MgScCo4 (F-43m)

This crystal was modelled from MgScNi4 (F-43m) by replacing Ni by Co.

We optimised the atoms and lattice with plane-wave r2SCAN in our DFT code, keeping the symmetry. We then ran OFR2 (VASP) on the result. For comparison we relaxed it with PBEsol (our DFT code) and the machine-learned potential PET-OMat-S.

Computing times, on virtual CPUs of a shared AMD EPYC server
Method | k-points | One run
r2SCAN (our DFT code) | 10×10×10 | 71 s on 1 CPU
PBEsol (our DFT code) | 10×10×10 | 47 s on 1 CPU
OFR2 (VASP) | 10×10×10 | not given
r2SCAN+rVV10 (our DFT code) | 10×10×10 | 56 s on 1 CPU
PET-OMat-S | n/a | under 1 s on 1 CPU
PBEsol+DMFT (w2dynamics) | 10×10×10 | not given
One run is the wall time to compute the 6-atom cell from scratch, at fixed geometry with those k-points, plus any analysis of its bands, orbitals and charges, which differs between methods. DMFT's k-points and times are for primitive cells, which can have fewer atoms, and one run covers its bands and all the iterations of its loop.

r2SCAN tends to overstate a metal's moments. OFR2 is an orbital-free form of r2SCAN, made for metals, which takes the density's Laplacian in place of the kinetic energy density. The density of states is a broadened average over interpolated bands, and can be 20% or more from the value at the Fermi level itself. The spins were started parallel, and another order may lie lower.

Property | Method and value
Formation energy (eV/atom) | r2SCAN gives −0.186, PBEsol gives −0.209, PET-OMat-S gives −0.209
Spin moment per atom (μB) | r2SCAN gives 0.94, PBEsol gives 0.74, OFR2 gives 0.79
Volume per atom (Å³) | r2SCAN gives 13.46, PBEsol gives 12.88, PET-OMat-S gives 13.47
Bulk modulus (GPa) | PBEsol gives 143, PET-OMat-S gives 120
Density of states within 0.4 eV of E_F (states/eV per atom) | r2SCAN gives 0.87, PBEsol gives 1.15, OFR2 gives 1.00
Shear modulus (GPa) | PBEsol gives 55, PET-OMat-S gives 43
Debye temperature from elasticity (K) | PBEsol gives 412, PET-OMat-S gives 368

It has no band gap in r2SCAN, and the states at the Fermi level are mainly Co d. Dynamical mean-field theory (PBEsol+DMFT in w2dynamics; U = 7.3 eV and J = 0.88 eV on Co d) describes the paramagnet at 600 K. Such results depend on U and J. The paramagnet is a Fermi liquid. It has a mass enhancement of 1.9 and no large unscreened d moment.

At 0 K, r2SCAN finds no imaginary vibration at the zone centre.

The crystal is cubic, F-43m (No. 216), with a = 6.861 Å. Its sites are Mg 4c (1/4, 1/4, 1/4); Sc 4a (0, 0, 0); Co 16e (0.125, 0.125, 0.625).